Relaxed structures: YAgIn5

In YAgIn5, one In atom in 20 (12-fold site) was replaced by Zn or Cd. All runs used one cell of 28 atoms, in which the atoms and the lattice relaxed.

YAgIn5 (P4/mmm), relaxed in r2SCAN+SOC:
{"group": "P4/mmm", "cell": {"a": 4.814, "c": 7.416}, "sites": [["Ag", "1b", 0, 0, 0.5], ["In", "1c", 0.5, 0.5, 0], ["In", "4i", 0, 0.5, 0.2907], ["Y", "1a", 0, 0, 0]]}

YAgIn5 (P4/mmm), relaxed in HSE12s:
{"group": "P4/mmm", "cell": {"a": 4.836, "c": 7.441}, "sites": [["Ag", "1b", 0, 0, 0.5], ["In", "1c", 0.5, 0.5, 0], ["In", "4i", 0, 0.5, 0.2903], ["Y", "1a", 0, 0, 0]]}

Zn substituting for In (12-fold site) in YAgIn5 (P4/mmm), 1 in 20, relaxed in r2SCAN:
{"group": "I4/mmm", "cell": {"a": 9.609, "c": 14.692}, "sites": [["Ag", "8f", 0.25, 0.25, 0.25], ["In", "2a", 0, 0, 0], ["In", "4c", 0, 0.5, 0], ["In", "16n", 0, 0.24, 0.358], ["In", "16n", 0, 0.252, 0.1461], ["Y", "8h", 0.2494, 0.2494, 0], ["Zn", "2b", 0, 0, 0.5]]}

Zn substituting for In (12-fold site) in YAgIn5 (P4/mmm), 1 in 20, relaxed in PBEsol:
{"group": "I4/mmm", "cell": {"a": 9.501, "c": 14.598}, "sites": [["Ag", "8f", 0.25, 0.25, 0.25], ["In", "2a", 0, 0, 0], ["In", "4c", 0, 0.5, 0], ["In", "16n", 0, 0.2398, 0.3584], ["In", "16n", 0, 0.2518, 0.1458], ["Y", "8h", 0.2492, 0.2492, 0], ["Zn", "2b", 0, 0, 0.5]]}

Zn substituting for In (12-fold site) in YAgIn5 (P4/mmm), 1 in 20, relaxed in HSE06:
{"group": "I4/mmm", "cell": {"a": 9.64, "c": 14.732}, "sites": [["Ag", "8f", 0.25, 0.25, 0.25], ["In", "2a", 0, 0, 0], ["In", "4c", 0, 0.5, 0], ["In", "16n", 0, 0.2407, 0.3581], ["In", "16n", 0, 0.2521, 0.1459], ["Y", "8h", 0.2492, 0.2492, 0], ["Zn", "2b", 0, 0, 0.5]]}

Cd substituting for In (12-fold site) in YAgIn5 (P4/mmm), 1 in 20, relaxed in r2SCAN:
{"group": "I4/mmm", "cell": {"a": 9.644, "c": 14.724}, "sites": [["Ag", "8f", 0.25, 0.25, 0.25], ["Cd", "2a", 0, 0, 0], ["In", "2b", 0, 0, 0.5], ["In", "4c", 0, 0.5, 0], ["In", "16n", 0, 0.2453, 0.143], ["In", "16n", 0, 0.2518, 0.3537], ["Y", "8h", 0.2479, 0.2479, 0.5]]}

Cd substituting for In (12-fold site) in YAgIn5 (P4/mmm), 1 in 20, relaxed in PBEsol:
{"group": "I4/mmm", "cell": {"a": 9.534, "c": 14.624}, "sites": [["Ag", "8f", 0.25, 0.25, 0.25], ["Cd", "2b", 0, 0, 0.5], ["In", "2a", 0, 0, 0], ["In", "4c", 0, 0.5, 0], ["In", "16n", 0, 0.2454, 0.3573], ["In", "16n", 0, 0.2515, 0.146], ["Y", "8h", 0.2479, 0.2479, 0]]}

Cd substituting for In (12-fold site) in YAgIn5 (P4/mmm), 1 in 20, relaxed in r2SCAN+SOC:
{"group": "I4/mmm", "cell": {"a": 9.638, "c": 14.719}, "sites": [["Ag", "8f", 0.25, 0.25, 0.25], ["Cd", "2b", 0, 0, 0.5], ["In", "2a", 0, 0, 0], ["In", "4c", 0, 0.5, 0], ["In", "16n", 0, 0.2453, 0.3569], ["In", "16n", 0, 0.2518, 0.1463], ["Y", "8h", 0.2479, 0.2479, 0]]}

Cd substituting for In (12-fold site) in YAgIn5 (P4/mmm), 1 in 20, relaxed in HSE06:
{"group": "I4/mmm", "cell": {"a": 9.673, "c": 14.761}, "sites": [["Ag", "8f", 0.25, 0.25, 0.25], ["Cd", "2b", 0, 0, 0.5], ["In", "2a", 0, 0, 0], ["In", "4c", 0, 0.5, 0], ["In", "16n", 0, 0.2456, 0.3572], ["In", "16n", 0, 0.252, 0.146], ["Y", "8h", 0.2478, 0.2478, 0]]}

Cd substituting for In (12-fold site) in YAgIn5 (P4/mmm), 1 in 20, relaxed in HSE12s:
{"group": "I4/mmm", "cell": {"a": 9.681, "c": 14.783}, "sites": [["Ag", "8f", 0.25, 0.25, 0.25], ["Cd", "2b", 0, 0, 0.5], ["In", "2a", 0, 0, 0], ["In", "4c", 0, 0.5, 0], ["In", "16n", 0, 0.2458, 0.3571], ["In", "16n", 0, 0.252, 0.1461], ["Y", "8h", 0.2477, 0.2477, 0]]}
